Relaxed structures: Zr2TiBi

A uniaxial stress strained Zr2TiBi along [001]. Positive strain is tensile. Indices refer to the conventional cell of the ordered crystal (Cmcm). The atoms and the rest of the lattice relaxed, so that the only stress is the imposed one.

Zr2TiBi (Cmcm), -0.75% uniaxial strain along [001], relaxed in PBEsol (VASP):
{"group": "Cmcm", "cell": {"a": 3.93, "b": 20.115, "c": 4.397}, "sites": [["Bi", "4c", 0, 0.1755, 0.25], ["Ti", "4c", 0, 0.3158, 0.25], ["Zr", "4c", 0, 0.0677, 0.75], ["Zr", "4c", 0, 0.4454, 0.75]]}

Zr2TiBi (Cmcm), -1.5% uniaxial strain along [001], relaxed in PBEsol (VASP):
{"group": "Cmcm", "cell": {"a": 3.958, "b": 20.117, "c": 4.364}, "sites": [["Bi", "4c", 0, 0.1755, 0.25], ["Ti", "4c", 0, 0.3158, 0.25], ["Zr", "4c", 0, 0.0672, 0.75], ["Zr", "4c", 0, 0.4451, 0.75]]}

Zr2TiBi (Cmcm), -2.25% uniaxial strain along [001], relaxed in PBEsol (VASP):
{"group": "Cmcm", "cell": {"a": 3.988, "b": 20.117, "c": 4.331}, "sites": [["Bi", "4c", 0, 0.1755, 0.25], ["Ti", "4c", 0, 0.3157, 0.25], ["Zr", "4c", 0, 0.0666, 0.75], ["Zr", "4c", 0, 0.4447, 0.75]]}

Zr2TiBi (Cmcm), -2.25% uniaxial strain along [001], other dimensions held, relaxed in PBEsol (VASP):
{"group": "Cmcm", "cell": {"a": 3.905, "b": 20.108, "c": 4.331}, "sites": [["Bi", "4c", 0, 0.1756, 0.25], ["Ti", "4c", 0, 0.3149, 0.25], ["Zr", "4c", 0, 0.0678, 0.75], ["Zr", "4c", 0, 0.4452, 0.75]]}
